Relaxed structures: ZrGeO4

Films of ZrGeO4 with (010) faces were cut to different thicknesses. Each has the bulk's composition, and bare surfaces. Indices refer to the conventional cell of the ordered crystal (Cmmm). The in-plane lattice was held at the bulk's, and all atoms relaxed.

The (010) surface of ZrGeO4 (Cmmm), 6.7 Å film, relaxed in PBEsol (GPAW):
12
Lattice="3.0529 0 0 0 6.5416 0 0 0 18.791" pbc="T T F"
O 0 3.271 6.333
Ge 1.526 3.271 7.36
O 1.526 1.323 7.61
O 1.526 5.218 7.61
Zr 0 0 8.019
O 0 3.271 8.841
O 0 0 9.95
Zr 0 3.271 10.772
O 1.526 1.947 11.181
O 1.526 4.594 11.181
Ge 1.526 0 11.431
O 0 0 12.458

The (010) surface of ZrGeO4 (Cmmm), 10.0 Å film, relaxed in PBEsol (GPAW):
18
Lattice="3.0529 0 0 0 6.5416 0 0 0 22.1302" pbc="T T F"
O 0 3.271 6.472
Ge 1.526 3.271 7.537
O 1.526 1.301 7.585
O 1.526 5.24 7.585
Zr 0 0 7.865
O 0 3.271 8.968
O 0 0 9.849
Ge 1.526 0 11.065
O 1.526 1.86 11.065
Zr 0 3.271 11.065
O 1.526 4.682 11.065
O 0 0 12.281
O 0 3.271 13.162
Zr 0 0 14.266
O 1.526 1.301 14.545
O 1.526 5.24 14.545
Ge 1.526 3.271 14.593
O 0 3.271 15.658

The (010) surface of ZrGeO4 (Cmmm), 13.4 Å film, relaxed in PBEsol (GPAW):
24
Lattice="3.0529 0 0 0 6.5416 0 0 0 25.4695" pbc="T T F"
O 0 3.271 6.362
Ge 1.526 3.271 7.409
O 1.526 1.308 7.579
O 1.526 5.234 7.579
Zr 0 0 7.944
O 0 3.271 8.859
O 0 0 9.909
Zr 0 3.271 10.864
O 1.526 1.891 11.056
O 1.526 4.651 11.056
Ge 1.526 0 11.232
O 0 0 12.372
O 0 3.271 13.097
Ge 1.526 3.271 14.237
O 1.526 1.38 14.413
O 1.526 5.162 14.413
Zr 0 0 14.605
O 0 3.271 15.561
O 0 0 16.61
Zr 0 3.271 17.525
O 1.526 1.963 17.891
O 1.526 4.578 17.891
Ge 1.526 0 18.061
O 0 0 19.108
